Relaxed structures: KTiS2

Biaxial strain was applied to KTiS2 in the (11-20) plane. Positive strain is tensile. Indices refer to the conventional cell of the ordered crystal (R-3m). The atoms and the rest of the lattice relaxed, so that the only stress is the imposed one.

KTiS2 (R-3m), -3% biaxial strain in the (11-20) plane, spin-polarized, relaxed in PBE (VASP):
{"group": "C2/m", "cell": {"a": 6.147, "b": 3.723, "c": 7.368, "beta": 106.15}, "sites": [["K", "2d", 0, 0.5, 0.5], ["S", "4i", 0.2294, 0.5, 0.1916], ["Ti", "2a", 0, 0, 0]]}

KTiS2 (R-3m), -1.5% biaxial strain in the (11-20) plane, spin-polarized, relaxed in PBE (VASP):
{"group": "C2/m", "cell": {"a": 6.242, "b": 3.689, "c": 7.482, "beta": 106.15}, "sites": [["K", "2d", 0, 0.5, 0.5], ["S", "4i", 0.2295, 0.5, 0.1899], ["Ti", "2a", 0, 0, 0]]}

KTiS2 (R-3m), +1.5% biaxial strain in the (11-20) plane, spin-polarized, relaxed in PBE (VASP):
{"group": "C2/m", "cell": {"a": 6.432, "b": 3.631, "c": 7.709, "beta": 106.15}, "sites": [["K", "2d", 0, 0.5, 0.5], ["S", "4i", 0.2292, 0.5, 0.1863], ["Ti", "2a", 0, 0, 0]]}

KTiS2 (R-3m), +3% biaxial strain in the (11-20) plane, spin-polarized, relaxed in PBE (VASP):
{"group": "C2/m", "cell": {"a": 6.527, "b": 3.607, "c": 7.823, "beta": 106.15}, "sites": [["K", "2d", 0, 0.5, 0.5], ["S", "4i", 0.2287, 0.5, 0.1844], ["Ti", "2a", 0, 0, 0]]}

KTiS2 (R-3m), +3% biaxial strain in the (11-20) plane, other dimensions held, spin-polarized, relaxed in PBE (VASP):
{"group": "C2/m", "cell": {"a": 6.527, "b": 3.659, "c": 7.823, "beta": 106.15}, "sites": [["K", "2d", 0, 0.5, 0.5], ["S", "4i", 0.2281, 0.5, 0.1835], ["Ti", "2a", 0, 0, 0]]}
